Relaxed structures: MnTe

The outermost plane of Mn on both faces of a (110) film of MnTe was replaced by Zn, Cd or Sn. The film has 10 atoms in its cell. They relaxed, at the in-plane lattice that an earlier step gave it.

A (110) film of MnTe, about 10 Å thick, spin-polarized, not the ground state, relaxed in PBEsol (GPAW):
10
Lattice="3.9442 0 0 0 5.578 0 0 0 20.8886" pbc="T T F"
Te 1.972 0 6.46
Mn 1.972 2.789 6.731
Mn 0 0 8.362
Te 0 2.789 8.54
Te 1.972 0 10.444
Mn 1.972 2.789 10.444
Te 0 2.789 12.349
Mn 0 0 12.527
Mn 1.972 2.789 14.158
Te 1.972 0 14.429

A (110) film of MnTe, about 10 Å thick, with Zn for the outermost Mn, spin-polarized, relaxed in PBEsol (GPAW):
10
Lattice="3.9442 0 0 0 5.578 0 0 0 20.9706" pbc="T T F"
Te 1.972 0 6.504
Zn 1.972 2.789 6.613
Mn 0 0 8.405
Te 0 2.789 8.557
Te 1.972 0 10.485
Mn 1.972 2.789 10.485
Te 0 2.789 12.414
Mn 0 0 12.565
Zn 1.972 2.789 14.357
Te 1.972 0 14.466

A (110) film of MnTe, about 10 Å thick, with Cd for the outermost Mn, spin-polarized, relaxed in PBEsol (GPAW):
10
Lattice="3.9442 0 0 0 5.578 0 0 0 20.9706" pbc="T T F"
Cd 1.972 2.789 6.237
Te 1.972 0 6.483
Mn 0 0 8.413
Te 0 2.789 8.582
Te 1.972 0 10.485
Mn 1.972 2.789 10.485
Te 0 2.789 12.389
Mn 0 0 12.558
Te 1.972 0 14.487
Cd 1.972 2.789 14.733

A (110) film of MnTe, about 10 Å thick, with Sn for the outermost Mn, spin-polarized, relaxed in PBEsol (GPAW):
10
Lattice="3.9442 0 0 0 5.578 0 0 0 20.9706" pbc="T T F"
Sn 1.972 2.789 5.726
Te 1.972 0 6.759
Te 0 2.789 8.54
Mn 0 0 8.561
Te 1.972 0 10.485
Mn 1.972 2.789 10.485
Mn 0 0 12.409
Te 0 2.789 12.431
Te 1.972 0 14.212
Sn 1.972 2.789 15.244
